Relaxed structures: AlGaMgO4

Biaxial strain was applied to AlGaMgO4 in the (11-20) plane. Positive strain is tensile. Indices refer to the conventional cell of the ordered crystal (R3m). The atoms and the rest of the lattice relaxed, so that the only stress is the imposed one.

AlGaMgO4 (R3m), -1.2% biaxial strain in the (11-20) plane, relaxed in PBEsol (VASP):
{"group": "Cm", "cell": {"a": 5.384, "b": 3.189, "c": 8.53, "beta": 102.14}, "sites": [["Al", "2a", 0.4979, 0.5, 0.9903], ["Ga", "2a", 0.2136, 0, 0.6448], ["Mg", "2a", 0.2767, 0.5, 0.334], ["O", "2a", 0.1385, 0, 0.4066], ["O", "2a", 0.204, 0.5, 0.0983], ["O", "2a", 0.2941, 0, 0.8832], ["O", "2a", 0.3753, 0.5, 0.6427]]}

AlGaMgO4 (R3m), +1.2% biaxial strain in the (11-20) plane, relaxed in PBEsol (VASP):
{"group": "Cm", "cell": {"a": 5.514, "b": 3.107, "c": 8.737, "beta": 102.14}, "sites": [["Al", "2a", 0.4961, 0.5, 0.9891], ["Ga", "2a", 0.2161, 0, 0.6445], ["Mg", "2a", 0.2782, 0.5, 0.3316], ["O", "2a", 0.1336, 0, 0.4088], ["O", "2a", 0.1943, 0.5, 0.0982], ["O", "2a", 0.295, 0, 0.8829], ["O", "2a", 0.3867, 0.5, 0.6449]]}

AlGaMgO4 (R3m), +2.4% biaxial strain in the (11-20) plane, relaxed in PBEsol (VASP):
{"group": "Cm", "cell": {"a": 5.58, "b": 3.072, "c": 8.841, "beta": 102.14}, "sites": [["Al", "2a", 0.4972, 0.5, 0.9883], ["Ga", "2a", 0.2171, 0, 0.6441], ["Mg", "2a", 0.2783, 0.5, 0.3306], ["O", "2a", 0.1315, 0, 0.4097], ["O", "2a", 0.1883, 0.5, 0.0984], ["O", "2a", 0.2961, 0, 0.8829], ["O", "2a", 0.3916, 0.5, 0.6459]]}

AlGaMgO4 (R3m), +2.4% biaxial strain in the (11-20) plane, other dimensions held, relaxed in PBEsol (VASP):
{"group": "Cm", "cell": {"a": 5.58, "b": 3.146, "c": 8.841, "beta": 102.14}, "sites": [["Al", "2a", 0.4967, 0.5, 0.9887], ["Ga", "2a", 0.2162, 0, 0.6447], ["Mg", "2a", 0.278, 0.5, 0.3323], ["O", "2a", 0.1337, 0, 0.4092], ["O", "2a", 0.1934, 0.5, 0.0976], ["O", "2a", 0.2955, 0, 0.8828], ["O", "2a", 0.3865, 0.5, 0.6446]]}
